Ba2MnS4 (Fmmm)

Ba2MnS4 was modelled from Ba2MnO4 (I4/mmm) by replacing O by S.

We optimised the atoms and lattice with plane-wave r2SCAN in VASP, keeping the symmetry. For comparison we relaxed it with PBEsol (VASP).

Computing times, on virtual CPUs of a shared Intel Xeon server
Method | k-points | One run
r2SCAN (VASP) | 5×5×5 | not given
PBEsol (VASP) | 5×5×5 | not given
HSE06 (VASP) | 3×3×3 | not given
PBEsol+DMFT (w2dynamics) | 8×8×8 | 6.7 min on 8 CPUs
One run is the wall time to compute the 14-atom cell from scratch, at fixed geometry with those k-points, plus any analysis of its bands, orbitals and charges, which differs between methods. DMFT's k-points and times are for primitive cells, which can have fewer atoms, and one run covers its bands and all the iterations of its loop.

To within 0.02 Å, the relaxed crystal has the higher symmetry I4/mmm. In a test of crystals so near a higher symmetry, about one in twenty had stopped over 1 meV per atom short of its minimum. r2SCAN tends to overstate a metal's moments. The formation energy's elemental references include antiferromagnetic fcc Mn and the S8 molecule. The density of states is a broadened average over interpolated bands, and can be 20% or more from the value at the Fermi level itself. Bulk Ba2MnS4 was computed with one antiparallel order, which can lower its symmetry. At its relaxed geometry under PBEsol, the parallel order ends about 85 meV per magnetic atom lower, so the moment, gap and stability given are not the ground state's.

The crystal is orthorhombic (Fmmm). Its 14-atom cell in POSCAR format:
Ba2MnS4
1.0
4.7238 4.7238 0
-4.7244 4.7244 0
-2.3622 2.3622 7.7632
S Mn Ba
8 2 4
Direct
0.75 0.75 0
0.75 0.25 0
0.5 0.3439 0.3121
0.5 0.6561 0.6879
0.25 0.25 0
0.25 0.75 0
0 0.8439 0.3121
0 0.1561 0.6879
0 0 0
0.5 0.5 0
0.5 0.1411 0.7178
0.5 0.8589 0.2822
0 0.6411 0.7178
0 0.3589 0.2822

Property | Method and value
Formation energy (eV/atom) | r2SCAN gives −1.673, PBEsol gives −1.448
Volume per atom (Å³) | r2SCAN gives 24.75, PBEsol gives 23.23
Density of states within 0.4 eV of E_F (states/eV per atom) | r2SCAN gives 0.63, PBEsol gives 0.57

It has no band gap in r2SCAN, and the states at the Fermi level are mainly S p. Dynamical mean-field theory (PBEsol+DMFT in w2dynamics; U = 6.8 eV and J = 0.76 eV on Mn d; a static U of 3 eV on S p) describes the paramagnet at 600 K. Such results depend on U and J, and some true Mott insulators stay metals. The paramagnet is a metal whose carriers scatter off the localised d electrons of Mn, so no mass enhancement is given. It has unscreened d moments of up to 3.5 μB.